Monoclinic SbB5P6 from first principles

This crystal was modelled from GaB5P6 (Cm; itself made from BP by substitution) by replacing Ga by Sb.

How was it computed?
Structure relaxed by PBE in the program VASP. Relaxed separately: the machine-learned potential PET-OMAD-S.

Computing times, on virtual CPUs of a shared server
Method | k-points | One run
PBE (VASP) | 10×6×10 | 3.4 min on 4 CPUs
r2SCAN (VASP) | 10×6×10 | 6.2 min on 6 CPUs
HSE06 (VASP) | 5×3×5 | 8.4 min on 16 CPUs
PET-OMAD-S | n/a | under 1 s on 1 CPU
One run is the wall time to compute the 12-atom cell from scratch, at fixed geometry with those k-points, plus any analysis of its bands, orbitals and charges, which differs between methods.

An atom moved by 1.2 Å as the cell relaxed, so its bonds may not be those that it was built with. The cell's proportions changed by 37% as it relaxed. The density of states is a broadened average over interpolated bands, and can be 20% or more from the value at the Fermi level itself. The formation energy's elemental references include orthorhombic P.

Where are the atoms?
The crystal is monoclinic (Cm). Its primitive cell in extended XYZ format, in Å:
12
Lattice="-3.1958 0 0 0 0.5979 -5.2721 1.5979 -10.3001 1.1734" pbc="T T T"
B 0 -8.322 0.294
B 0 -4.568 -2.026
B 0 -2.343 -4.448
B -1.598 -7.318 -2.354
B -1.598 -5.711 0.499
P -1.598 -1.17 -4.603
P 0 -8.092 -3.14
P 0 -4.709 -0.066
P 0 -2.709 -2.534
P -1.598 -7.504 -0.395
P -1.598 -5.387 -2.82
Sb -1.598 -0.529 -1.681

What does the calculation predict?
Method | Formation energy (eV/atom) | Volume per atom (Å³) | Density of states within 0.4 eV of E_F (states/eV per atom)
PBE | −0.111 | 14.28 | 0.16
PET-OMAD-S | −0.113 | 13.89 | n/a

It has no band gap in PBE.

What is known of its stability?
At 0 K, PET-OMAD-S finds almost no stiffness against one strain.